Relaxed structures: Rh2Pt4In7Sn

A uniaxial stress strained Rh2Pt4In7Sn along [100]. Positive strain is tensile. Indices refer to the conventional cell of the ordered crystal (Pm). On the hexagonal axes of the simpler crystal in which In and Sn aren't told apart, [100] is of the type <10-10>. The atoms and the rest of the lattice relaxed, so that the only stress is the imposed one.

Rh2Pt4In7Sn (Pm), -1.6% uniaxial strain along [100], relaxed in r2SCAN:
{"group": "Pm", "cell": {"a": 7.104, "b": 4.229, "c": 9.981, "beta": 103.88}, "sites": [["In", "1a", 0.1953, 0, 0.5942], ["In", "1a", 0.3791, 0, 0.1268], ["In", "1a", 0.6121, 0, 0.8606], ["In", "1a", 0.7959, 0, 0.4028], ["In", "1b", 0.121, 0.5, 0.8693], ["In", "1b", 0.7086, 0.5, 0.5922], ["In", "1b", 0.8861, 0.5, 0.1418], ["Pt", "1a", 0.1048, 0, 0.289], ["Pt", "1a", 0.9049, 0, 0.7188], ["Pt", "1b", 0.4037, 0.5, 0.7107], ["Pt", "1b", 0.5872, 0.5, 0.2831], ["Rh", "1a", 0.9926, 0, 0.0011], ["Rh", "1b", 0.5069, 0.5, 0.998], ["Sn", "1b", 0.3019, 0.5, 0.4117]]}

Rh2Pt4In7Sn (Pm), -1.6% uniaxial strain along [100], relaxed in PBEsol:
{"group": "Pm", "cell": {"a": 7.075, "b": 4.214, "c": 9.904, "beta": 103.94}, "sites": [["In", "1a", 0.1954, 0, 0.594], ["In", "1a", 0.3797, 0, 0.1272], ["In", "1a", 0.6121, 0, 0.8606], ["In", "1a", 0.7961, 0, 0.4036], ["In", "1b", 0.1206, 0.5, 0.8691], ["In", "1b", 0.7085, 0.5, 0.592], ["In", "1b", 0.8859, 0.5, 0.1414], ["Pt", "1a", 0.1041, 0, 0.288], ["Pt", "1a", 0.9051, 0, 0.7194], ["Pt", "1b", 0.4039, 0.5, 0.7114], ["Pt", "1b", 0.5874, 0.5, 0.2825], ["Rh", "1a", 0.9928, 0, 0.0012], ["Rh", "1b", 0.5067, 0.5, 0.998], ["Sn", "1b", 0.3016, 0.5, 0.4115]]}

Rh2Pt4In7Sn (Pm), -0.8% uniaxial strain along [100], relaxed in r2SCAN:
{"group": "Pm", "cell": {"a": 7.162, "b": 4.205, "c": 9.969, "beta": 103.92}, "sites": [["In", "1a", 0.194, 0, 0.5945], ["In", "1a", 0.3776, 0, 0.1273], ["In", "1a", 0.6148, 0, 0.8611], ["In", "1a", 0.798, 0, 0.4031], ["In", "1b", 0.1225, 0.5, 0.8688], ["In", "1b", 0.7062, 0.5, 0.5921], ["In", "1b", 0.8835, 0.5, 0.1412], ["Pt", "1a", 0.1043, 0, 0.2889], ["Pt", "1a", 0.9048, 0, 0.7184], ["Pt", "1b", 0.4041, 0.5, 0.7107], ["Pt", "1b", 0.5875, 0.5, 0.2835], ["Rh", "1a", 0.9936, 0, 0.001], ["Rh", "1b", 0.5059, 0.5, 0.998], ["Sn", "1b", 0.3031, 0.5, 0.4114]]}

Rh2Pt4In7Sn (Pm), -0.8% uniaxial strain along [100], relaxed in PBEsol:
{"group": "Pm", "cell": {"a": 7.132, "b": 4.191, "c": 9.891, "beta": 103.99}, "sites": [["In", "1a", 0.1941, 0, 0.5943], ["In", "1a", 0.3782, 0, 0.1277], ["In", "1a", 0.6148, 0, 0.8612], ["In", "1a", 0.7983, 0, 0.4039], ["In", "1b", 0.1222, 0.5, 0.8686], ["In", "1b", 0.7062, 0.5, 0.5919], ["In", "1b", 0.8833, 0.5, 0.1408], ["Pt", "1a", 0.1036, 0, 0.2878], ["Pt", "1a", 0.905, 0, 0.719], ["Pt", "1b", 0.4043, 0.5, 0.7115], ["Pt", "1b", 0.5877, 0.5, 0.283], ["Rh", "1a", 0.9938, 0, 0.0011], ["Rh", "1b", 0.5057, 0.5, 0.9981], ["Sn", "1b", 0.3028, 0.5, 0.4111]]}

Rh2Pt4In7Sn (Pm), +0.8% uniaxial strain along [100], relaxed in r2SCAN:
{"group": "Pm", "cell": {"a": 7.277, "b": 4.161, "c": 9.939, "beta": 104.02}, "sites": [["In", "1a", 0.1913, 0, 0.595], ["In", "1a", 0.3746, 0, 0.1278], ["In", "1a", 0.6195, 0, 0.8619], ["In", "1a", 0.8017, 0, 0.4035], ["In", "1b", 0.1256, 0.5, 0.8682], ["In", "1b", 0.7023, 0.5, 0.5921], ["In", "1b", 0.8791, 0.5, 0.1404], ["Pt", "1a", 0.1036, 0, 0.2888], ["Pt", "1a", 0.9048, 0, 0.7177], ["Pt", "1b", 0.4045, 0.5, 0.7107], ["Pt", "1b", 0.588, 0.5, 0.2842], ["Rh", "1a", 0.9948, 0, 0.001], ["Rh", "1b", 0.5046, 0.5, 0.998], ["Sn", "1b", 0.3056, 0.5, 0.4108]]}

Rh2Pt4In7Sn (Pm), +0.8% uniaxial strain along [100], relaxed in PBEsol:
{"group": "Pm", "cell": {"a": 7.247, "b": 4.143, "c": 9.868, "beta": 104.08}, "sites": [["In", "1a", 0.1913, 0, 0.5948], ["In", "1a", 0.3748, 0, 0.1282], ["In", "1a", 0.6197, 0, 0.862], ["In", "1a", 0.8021, 0, 0.4042], ["In", "1b", 0.1256, 0.5, 0.868], ["In", "1b", 0.702, 0.5, 0.5919], ["In", "1b", 0.8787, 0.5, 0.14], ["Pt", "1a", 0.1028, 0, 0.2877], ["Pt", "1a", 0.9051, 0, 0.7184], ["Pt", "1b", 0.4047, 0.5, 0.7115], ["Pt", "1b", 0.5881, 0.5, 0.2836], ["Rh", "1a", 0.995, 0, 0.001], ["Rh", "1b", 0.5045, 0.5, 0.9981], ["Sn", "1b", 0.3055, 0.5, 0.4106]]}

Rh2Pt4In7Sn (Pm), +1.6% uniaxial strain along [100], relaxed in r2SCAN:
{"group": "Pm", "cell": {"a": 7.335, "b": 4.138, "c": 9.926, "beta": 104.08}, "sites": [["In", "1a", 0.1898, 0, 0.5951], ["In", "1a", 0.373, 0, 0.128], ["In", "1a", 0.6216, 0, 0.8621], ["In", "1a", 0.8035, 0, 0.4037], ["In", "1b", 0.1273, 0.5, 0.868], ["In", "1b", 0.7004, 0.5, 0.5921], ["In", "1b", 0.8771, 0.5, 0.1402], ["Pt", "1a", 0.1034, 0, 0.2887], ["Pt", "1a", 0.9047, 0, 0.7174], ["Pt", "1b", 0.4045, 0.5, 0.7106], ["Pt", "1b", 0.5882, 0.5, 0.2844], ["Rh", "1a", 0.9951, 0, 0.0009], ["Rh", "1b", 0.5043, 0.5, 0.998], ["Sn", "1b", 0.307, 0.5, 0.4107]]}

Rh2Pt4In7Sn (Pm), +1.6% uniaxial strain along [100], relaxed in PBEsol:
{"group": "Pm", "cell": {"a": 7.305, "b": 4.117, "c": 9.858, "beta": 104.14}, "sites": [["In", "1a", 0.1897, 0, 0.5949], ["In", "1a", 0.373, 0, 0.1284], ["In", "1a", 0.6219, 0, 0.8622], ["In", "1a", 0.8039, 0, 0.4043], ["In", "1b", 0.1275, 0.5, 0.8678], ["In", "1b", 0.7001, 0.5, 0.5919], ["In", "1b", 0.8766, 0.5, 0.1398], ["Pt", "1a", 0.1026, 0, 0.2877], ["Pt", "1a", 0.905, 0, 0.7182], ["Pt", "1b", 0.4048, 0.5, 0.7114], ["Pt", "1b", 0.5882, 0.5, 0.2837], ["Rh", "1a", 0.9953, 0, 0.001], ["Rh", "1b", 0.5042, 0.5, 0.9981], ["Sn", "1b", 0.307, 0.5, 0.4105]]}

Rh2Pt4In7Sn (Pm), +1.6% uniaxial strain along [100], other dimensions held, relaxed in r2SCAN:
{"group": "Pm", "cell": {"a": 7.335, "b": 4.183, "c": 9.964, "beta": 104.17}, "sites": [["In", "1a", 0.1914, 0, 0.5957], ["In", "1a", 0.3743, 0, 0.1278], ["In", "1a", 0.62, 0, 0.8622], ["In", "1a", 0.802, 0, 0.403], ["In", "1b", 0.126, 0.5, 0.8682], ["In", "1b", 0.7018, 0.5, 0.5929], ["In", "1b", 0.8787, 0.5, 0.14], ["Pt", "1a", 0.1034, 0, 0.2888], ["Pt", "1a", 0.9048, 0, 0.7175], ["Pt", "1b", 0.4044, 0.5, 0.7106], ["Pt", "1b", 0.5881, 0.5, 0.2844], ["Rh", "1a", 0.9951, 0, 0.0008], ["Rh", "1b", 0.5043, 0.5, 0.9981], ["Sn", "1b", 0.3056, 0.5, 0.41]]}

Rh2Pt4In7Sn (Pm), +1.6% uniaxial strain along [100], other dimensions held, relaxed in PBEsol:
{"group": "Pm", "cell": {"a": 7.305, "b": 4.166, "c": 9.89, "beta": 104.25}, "sites": [["In", "1a", 0.1914, 0, 0.5955], ["In", "1a", 0.3746, 0, 0.1283], ["In", "1a", 0.6202, 0, 0.8623], ["In", "1a", 0.8023, 0, 0.4036], ["In", "1b", 0.1259, 0.5, 0.868], ["In", "1b", 0.7017, 0.5, 0.5928], ["In", "1b", 0.8783, 0.5, 0.1396], ["Pt", "1a", 0.1027, 0, 0.2877], ["Pt", "1a", 0.9051, 0, 0.7182], ["Pt", "1b", 0.4047, 0.5, 0.7114], ["Pt", "1b", 0.5883, 0.5, 0.2837], ["Rh", "1a", 0.9953, 0, 0.0009], ["Rh", "1b", 0.5042, 0.5, 0.9982], ["Sn", "1b", 0.3054, 0.5, 0.4098]]}
